Relaxed structures: Ti2InC

One point defect at a time was put into Ti2InC: C vacancy; Ti-on-In antisite. The perfect cell has 32 atoms. Its lattice was held, and the atoms relaxed.

Ti2InC (P63/mmc), relaxed in PBE (VASP):
{"group": "P6_3/mmc", "cell": {"a": 3.145, "c": 14.21}, "sites": [["C", "2a", 0, 0, 0], ["In", "2c", "1/3", "2/3", 0.25], ["Ti", "4f", "1/3", "2/3", 0.578]]}

A neutral C vacancy in Ti2InC (P63/mmc), 32-atom cell, relaxed in PBE (VASP):
{"group": "P-3m1", "cell": {"a": 6.289, "c": 14.21}, "sites": [["C", "1a", 0, 0, 0], ["C", "3e", 0, 0.5, 0], ["C", "3f", 0, 0.5, 0.5], ["In", "2d", "1/3", "2/3", 0.2484], ["In", "6i", 0.1665, 0.333, 0.75], ["Ti", "2d", "1/3", "2/3", 0.579], ["Ti", "2d", "1/3", "2/3", 0.922], ["Ti", "6i", 0.1665, 0.333, 0.0781], ["Ti", "6i", 0.1739, 0.3478, 0.4201]]}

A neutral Ti-on-In antisite in Ti2InC (P63/mmc), 32-atom cell, relaxed in PBE (VASP):
{"group": "P-6m2", "cell": {"a": 6.289, "c": 14.21}, "sites": [["C", "2i", "2/3", "1/3", 0.2492], ["C", "6n", 0.1665, 0.333, 0.2512], ["In", "1d", "1/3", "2/3", 0.5], ["In", "3j", 0.5016, 0.0031, 0], ["In", "3k", 0.3332, 0.1666, 0.5], ["Ti", "1a", 0, 0, 0], ["Ti", "2g", 0, 0, 0.3295], ["Ti", "2h", "1/3", "2/3", 0.1703], ["Ti", "6n", 0.3291, 0.1645, 0.1715], ["Ti", "6n", 0.5003, 0.0006, 0.3279]]}
